Trigonal Ta2CS from first principles

The starting structure is that of NbN (Fm-3m), with Nb replaced by Ta and N replaced by equal parts of C and S in one ordered arrangement.

How was it computed?
Structure relaxed by PBEsol in a DFT program. Relaxed separately: the machine-learned potential PET-OMAD-S and r2SCAN.

Computing times, on virtual CPUs of a shared Intel Xeon (Granite Rapids) server
Method | k-points | One run
PBEsol | 14×14×14 | 1.9 min on 1 CPU
r2SCAN | 14×14×14 | 88 s on 1 CPU
PET-OMAD-S | n/a | under 1 s on 1 CPU
One run is the wall time to compute the 4-atom cell from scratch, at fixed geometry with those k-points, plus any analysis of its bands, orbitals and charges, which differs between methods.

The density of states is a broadened average over interpolated bands, and can be 20% or more from the value at the Fermi level itself. The formation energy's elemental references include diamond-cubic C and the S8 molecule. The Fermi velocity is from interpolated bands, which at times puts it 10 to 20% too low.

Where are the atoms?
The crystal is trigonal, R-3m (No. 166, hexagonal axes), with a = 3.234 Å, c = 17.852 Å. Its sites are C 3b (0, 0, 1/2); S 3a (0, 0, 0); Ta 6c (0, 0, 0.2285).

What does the calculation predict?
Property | Method and value
Formation energy (eV/atom) | PBEsol gives −0.772, PET-OMAD-S gives −0.752, r2SCAN gives −0.792
Volume per atom (Å³) | PBEsol gives 13.47, PET-OMAD-S gives 13.44, r2SCAN gives 13.82
Bulk modulus (GPa) | PBEsol gives 226, PET-OMAD-S gives 203
Density of states at E_F (states/eV per atom) | PBEsol gives 0.33, r2SCAN gives 0.36
Shear modulus (GPa) | PBEsol gives 104, PET-OMAD-S gives 68
Debye temperature from elasticity (K) | PBEsol gives 403, PET-OMAD-S gives 328
Highest phonon at Γ (cm⁻¹) | PBEsol gives 713, PET-OMAD-S gives 694
Mean Fermi velocity (10⁵ m/s) | PBEsol gives 5.6, r2SCAN gives 5.5

It has no band gap in PBEsol, and the states at the Fermi level are mainly Ta d.

What is known of its stability?
At 0 K, PBEsol finds no imaginary vibration at the zone centre.